GeAs2CSe5 (P3m1)

GeAs2CSe5 was derived from GeAs2CTe5 (P3m1; itself made from Ge2As2Te5 by substitution) by replacing Te by Se.

How was it computed?
VASP relaxed the cell in rev-vdW-DF2, with PBE PAW potentials (C, Ge_d, As, Se), a 520 eV cutoff, Gaussian smearing of 0.1 eV. That geometry also served for the hybrid HSE06 (VASP).

Computing times, on virtual CPUs of a shared server
Method | k-points | One run
rev-vdW-DF2 (VASP) | 10×10×2 | 2.3 min on 4 CPUs
HSE06 (VASP) | 6×6×1 | 10 min on 4 CPUs
One run is the wall time to compute the 9-atom cell from scratch, at fixed geometry with those k-points, plus any analysis of its bands, orbitals and charges, which differs between methods.

A machine-learned potential finds that this structure, once disturbed, distorts and gains at least 98 meV per atom. The HSE06 k-mesh misses a band edge, which was reached by a step of 0.15 eV along the rev-vdW-DF2 bands. The formation energy's elemental references include diamond-cubic C.

Where are the atoms?
data_GeAs2CSe5
_symmetry_space_group_name_H-M 'P3m1'
_symmetry_Int_Tables_number 156
_cell_length_a 3.744
_cell_length_b 3.744
_cell_length_c 15.27
_cell_angle_alpha 90
_cell_angle_beta 90
_cell_angle_gamma 120
loop_
_atom_site_label
_atom_site_fract_x
_atom_site_fract_y
_atom_site_fract_z
C1 0.3333 0.6667 0.6169
Ge1 0.6667 0.3333 0.4129
As1 0 0 0.807
As2 0 0 0.1808
Se1 0.6667 0.3333 0.6862
Se2 0.3333 0.6667 0.9035
Se3 0.6667 0.3333 0.0812
Se4 0 0 0.5163
Se5 0.3333 0.6667 0.2952

What is known of its stability?
In rev-vdW-DF2 it is unstable against its elements.

What does the calculation predict?
Band gap (eV): rev-vdW-DF2 gives 0.11, HSE06 gives 0.21
Formation energy (eV/atom): rev-vdW-DF2 gives 0.369
Volume per atom (Å³): rev-vdW-DF2 gives 20.60

The rev-vdW-DF2 gap is so narrow that the bands may be crossed or inverted.